Computed properties of In8Se3S (Cm)

This crystal was derived from In2Se (Cmcm) by replacing 25% of the Se by S in an ordered pattern.

We optimised the atoms and lattice with plane-wave PBEsol, keeping the symmetry. For comparison we relaxed it with the hybrid HSE06 and the machine-learned potential PET-MAD-S 1.6.

Computing times, on virtual CPUs of a shared Intel Xeon server
Method | k-points | One run
PBEsol | 5×5×5 | 3.7 min on 1 CPU
r2SCAN | 5×5×5 | 4 min on 1 CPU
HSE06 | 5×5×5 | 2.5 min on 12 CPUs
HSEsol | 5×5×5 | 2.4 min on 12 CPUs
PET-MAD-S 1.6 | n/a | under 1 s on 1 CPU
One run is the wall time to compute the 12-atom cell from scratch, at fixed geometry with those k-points, plus any analysis of its bands, orbitals and charges, which differs between methods.

The formation energy's elemental references include the S8 molecule. HSE06 tends to make a metal's bands too wide and its moments too large, so a GGA is often nearer to measurement. The density of states is a broadened average over interpolated bands, and can be 20% or more from the value at the Fermi level itself.

Property | PBEsol | HSE06 | PET-MAD-S 1.6
Formation energy (eV/atom) | −0.296 | −0.331 | −0.397
Volume per atom (Å³) | 25.41 | 26.54 | 26.40
Bulk modulus (GPa) | 40 | n/a | n/a
Density of states within 0.4 eV of E_F (states/eV per atom) | 0.30 | 0.21 | n/a
Shear modulus (GPa) | 19 | n/a | n/a
Debye temperature from elasticity (K) | 194 | n/a | n/a

It has no band gap in PBEsol, and the states at the Fermi level are mainly In p and In s. It has none in HSE06 or HSEsol either.

At 0 K, PBEsol finds no imaginary vibration at the zone centre, though r2SCAN in a DFT program finds it unstable, with imaginary vibration at the zone centre (down to 31i cm⁻¹).

The crystal is monoclinic (Cm). Its primitive cell in POSCAR format:
In8Se3S
1.0
2.0117 -6.3408 0
4.025 0.0005 5.9728
-4.025 -0.0005 5.9728
S Se In
1 3 8
Direct
0.6472 0.713 0.037
0.6471 0.2134 0.5366
0.3533 0.2866 0.9637
0.3533 0.7863 0.4634
0.9619 0.3911 0.3589
0.9603 0.8785 0.8715
0.0326 0.616 0.6323
0.0326 0.1177 0.134
0.3399 0.5462 0.2038
0.3331 0.0358 0.7142
0.6693 0.4624 0.7973
0.6693 0.9527 0.2876